Computed properties of HfNbTiO6 (P3m1)

HfNbTiO6 was built from HfZrTiO6 (P3m1; itself made from HfO2 by substitution) by replacing Zr by Nb.

Method
The geometry is from LDA (Quantum ESPRESSO, 45 Ry cutoff) under symmetry constraints. Values from the machine-learned potential MACE-MPA-0 follow a separate relaxation.

Computing times, on virtual CPUs of a shared server
Method | k-points | One run
LDA (Quantum ESPRESSO) | 10×10×4 | 2.2 min on 8 CPUs
MACE-MPA-0 | n/a | under 1 s on 1 CPU
One run is the wall time to compute the 9-atom cell from scratch, at fixed geometry with those k-points, plus any analysis of its bands, orbitals and charges, which differs between methods.

A machine-learned potential finds that this structure, once disturbed, distorts and gains at least 127 meV per atom. The density of states is a broadened average over interpolated bands, and can be 20% or more from the value at the Fermi level itself. LDA often misses the gap of magnetic compounds like this one. The spins were started parallel, and another order may lie lower.

Structure
{"space_group": "P3m1 (No. 156)", "abc_angstrom": [3.483, 3.483, 8.353], "angles": [90, 90, 120], "sites": [["O", "1a", 0, 0, 0.7567], ["O", "1c", 0.6667, 0.3333, 0.9265], ["O", "1c", 0.6667, 0.3333, 0.4049], ["O", "1b", 0.3333, 0.6667, 0.5798], ["O", "1b", 0.3333, 0.6667, 0.0828], ["O", "1a", 0, 0, 0.2509], ["Ti", "1a", 0, 0, 0.0016], ["Nb", "1b", 0.3333, 0.6667, 0.3221], ["Hf", "1c", 0.6667, 0.3333, 0.6745]]}

Properties
Formation energy (eV/atom): LDA gives −3.301
Spin moment per atom (μB): LDA gives 0.11
Volume per atom (Å³): LDA gives 9.75, MACE-MPA-0 gives 10.39
Density of states at E_F (states/eV per atom): LDA gives 0.48

It has no band gap in LDA, and the states at the Fermi level are mainly Ti d and Nb d.

Stability
At 0 K, MACE-MPA-0 finds it unstable, with imaginary vibration in a supercell of 36 atoms (down to 225i cm⁻¹).